Zr5TiSn2 (Pm)

Zr5TiSn2 was derived from Ti3Sn (Pmmn) by replacing 83.3% of the Ti by Zr in an ordered pattern.

How was it computed?
We optimised the atoms and lattice with plane-wave r2SCAN in VASP, keeping the symmetry. For comparison we relaxed it with PBEsol (VASP), the machine-learned potential PET-OMAD-S and BEEF-vdW (VASP).

Computing times, on virtual CPUs of a shared Intel Xeon server
Method | k-points | One run
r2SCAN (VASP) | 8×6×7 | 2.8 min on 6 CPUs
PBEsol (VASP) | 8×6×7 | 4.9 min on 2 CPUs
BEEF-vdW (VASP) | 8×6×7 | 2.9 min on 8 CPUs
PET-OMAD-S | n/a | under 1 s on 1 CPU
One run is the wall time to compute the 8-atom cell from scratch, at fixed geometry with those k-points, plus any analysis of its bands, orbitals and charges, which differs between methods.

BEEF-vdW is a GGA with nonlocal correlation for dispersion forces, fitted with surface chemistry in mind. The density of states is a broadened average over interpolated bands, and can be 20% or more from the value at the Fermi level itself.

Where are the atoms?
The crystal is monoclinic (Pm). Its primitive cell in extended XYZ format, in Å:
8
Lattice="0 5.064 0 -0.0151 0 6.0433 5.6817 0 -0.0141" pbc="T T T"
Zr 0.742 2.532 3.06
Zr 4.896 0 5.986
Zr 3.67 2.532 1.474
Zr 1.955 0 1.56
Zr 2.076 0 4.578
Ti 3.664 2.532 4.456
Sn 0.943 2.532 0.002
Sn 4.722 0 3

What is known of its stability?
At 0 K, PET-OMAD-S finds no imaginary vibration in a supercell of 64 atoms. Its r2SCAN energy of mixing from Ti3Sn and Zr3Sn in the Pmmn structure is +16 meV/atom.

What does the calculation predict?
Property | Method and value
Formation energy (eV/atom) | r2SCAN gives −0.358, PBEsol gives −0.376, PET-OMAD-S gives −0.380, BEEF-vdW gives −0.301
Volume per atom (Å³) | r2SCAN gives 21.73, PBEsol gives 21.04, PET-OMAD-S gives 20.92, BEEF-vdW gives 21.93
Bulk modulus (GPa) | PET-OMAD-S gives 103
Density of states within 0.4 eV of E_F (states/eV per atom) | r2SCAN gives 0.88, PBEsol gives 0.98, BEEF-vdW gives 1.01

It has no band gap in r2SCAN, and the states at the Fermi level are mainly Zr d and Ti d.